Crystal record: Sr3MnIrO6 (R-3c)

The starting structure is that of Sr3ZnIrO6 (R-3c), with Zn replaced by Mn.

Method
VASP relaxed the atoms and the lattice in PBE+U, with PBE PAW potentials (O, Mn_pv, Sr_sv, Ir), a 520 eV cutoff, Gaussian smearing of 0.05 eV, U = 3.9 eV on Mn d and 4×4×4 k-points along the computed cell's own vectors. r2SCAN was run once at that geometry, with no U, from the same starting spins. The spins are collinear and spin–orbit coupling is left out, so no moment has an orbital part. An atom's moment is the part within a sphere round it, so the atoms' moments needn't add up to the cell's. In a test, such moments on V to Ni lay typically 0.2 to 0.4 μB from measured ordered moments.

Computing times, on virtual CPUs of a shared Intel Xeon server
Method | k-points | Work | Runs | Total CPU time
PBE+U (VASP) | 4×4×4 | 1 cell of 22 atoms, relaxed | 5 | 3.1 h
r2SCAN (VASP) | 4×4×4 | 1 cell of 22 atoms, fixed geometry | 1 | 46 min
A total includes any relaxation, mostly from another method's geometry, and further runs for band edges, spin states, other properties or references, whose cells and meshes can differ.

In a metal, r2SCAN tends to overstate moments. The PBE+U formation energy is against the pure elements, each relaxed by the same method but with no U on Mn. It includes the fitted corrections of Wang et al. (2021) that the Materials Project uses: −0.687 eV for each O and −1.668 eV for each Mn. In a test on known compounds, such values lay typically 0.05 eV per atom from measured enthalpies, and over 0.18 in one case of ten. It doesn't show whether the crystal is stable against other compounds.

Structure
The crystal is trigonal, R-3c (No. 167, hexagonal axes), with a = 9.725 Å, c = 11.409 Å. These and the sites are of the conventional cell, and the computed one has 22 atoms.

Element | Site | Position | Spin moment in PBE+U (μB) | Spin moment in r2SCAN (μB)
O | 36f | 0.1735, 0.0197, 0.1123 | −0.03 | −0.02
Mn | 6a | 0, 0, 1/4 | 4.51 | 4.32
Sr | 18e | 0, 0.3636, 1/4 | 0.00 | 0.00
Ir | 6b | 0, 0, 0 | −0.49 | −0.42

Results
Net spin moment of the 22-atom cell: PBE+U gives 8.00 μB, r2SCAN gives 8.00 μB
Formation energy: PBE+U gives −2.481 eV/atom
Volume: PBE+U gives 14.16 Å³ per atom

In PBE+U the state given has antiparallel spins that don't cancel, and no gap or one of under 0.1 eV. Its spins started with sizes of 5 μB on Mn and 1 μB on Ir. The crystal was first relaxed from a start with parallel spins, and two other patterns of signs were then tried at that geometry. Both ended with much the same moments as the first. An order that wasn't tried may lie lower. The relaxation kept the symmetry of the atoms and their starting spins. Any distortions of under 0.02 Å were then averaged out.